Relaxed structures: In3GaSe4

In In3GaSe4, every Se atom was replaced by P or S. Each began in the structure of In3GaSe4, and the atoms and the lattice relaxed within its symmetry.

In3GaSe4 (I-42m), unstable to distortion according to a learned potential, relaxed in r2SCAN (VASP):
{"group": "I-42m", "cell": {"a": 8.132, "c": 6.591}, "sites": [["Ga", "2a", 0, 0, 0], ["In", "2b", 0, 0, 0.5], ["In", "4c", 0, 0.5, 0], ["Se", "8i", 0.1663, 0.1663, 0.2299]]}

In3GaSe4 (I-42m), unstable to distortion according to a learned potential, relaxed in LDA (CP2K):
{"group": "I-42m", "cell": {"a": 7.828, "c": 6.471}, "sites": [["Ga", "2a", 0, 0, 0], ["In", "2b", 0, 0, 0.5], ["In", "4c", 0, 0.5, 0], ["Se", "8i", 0.1737, 0.1737, 0.2301]]}

In3GaP4 (I-43m), unstable to distortion according to a learned potential, relaxed in r2SCAN (VASP):
{"group": "I-43m", "cell": {"a": 6.844}, "sites": [["Ga", "2a", 0, 0, 0], ["In", "6b", 0, 0, 0.5], ["P", "8c", 0.1983, 0.1983, 0.1983]]}

In3GaP4 (started in I-43m), unstable to distortion according to a learned potential, relaxed in LDA (CP2K):
{"group": "I-42m", "cell": {"a": 6.733, "c": 6.735}, "sites": [["Ga", "2a", 0, 0, 0], ["In", "2b", 0, 0, 0.5], ["In", "4c", 0, 0.5, 0], ["P", "8i", 0.202, 0.202, 0.202]]}

In3GaS4 (I-42m), unstable to distortion according to a learned potential, relaxed in r2SCAN (VASP):
{"group": "I-42m", "cell": {"a": 7.859, "c": 6.359}, "sites": [["Ga", "2a", 0, 0, 0], ["In", "2b", 0, 0, 0.5], ["In", "4c", 0, 0.5, 0], ["S", "8i", 0.1611, 0.1611, 0.2283]]}

In3GaS4 (I-42m), unstable to distortion according to a learned potential, relaxed in LDA (CP2K):
{"group": "I-42m", "cell": {"a": 7.577, "c": 6.268}, "sites": [["Ga", "2a", 0, 0, 0], ["In", "2b", 0, 0, 0.5], ["In", "4c", 0, 0.5, 0], ["S", "8i", 0.1673, 0.1673, 0.2283]]}

In3GaP4 (I-42m), held on the lattice of In3GaSe4, relaxed in r2SCAN (VASP):
{"group": "I-42m", "cell": {"a": 8.133, "c": 6.591}, "sites": [["Ga", "2a", 0, 0, 0], ["In", "2b", 0, 0, 0.5], ["In", "4c", 0, 0.5, 0], ["P", "8i", 0.1652, 0.1652, 0.22]]}

In3GaP4 (I-42m), held on the lattice of In3GaSe4, relaxed in PBEsol (VASP):
{"group": "I-42m", "cell": {"a": 7.917, "c": 6.52}, "sites": [["Ga", "2a", 0, 0, 0], ["In", "2b", 0, 0, 0.5], ["In", "4c", 0, 0.5, 0], ["P", "8i", 0.174, 0.174, 0.2162]]}

In3GaP4 (I-42m), held on the lattice of In3GaSe4, relaxed in LDA (CP2K):
{"group": "I-42m", "cell": {"a": 7.828, "c": 6.472}, "sites": [["Ga", "2a", 0, 0, 0], ["In", "2b", 0, 0, 0.5], ["In", "4c", 0, 0.5, 0], ["P", "8i", 0.1753, 0.1753, 0.2151]]}
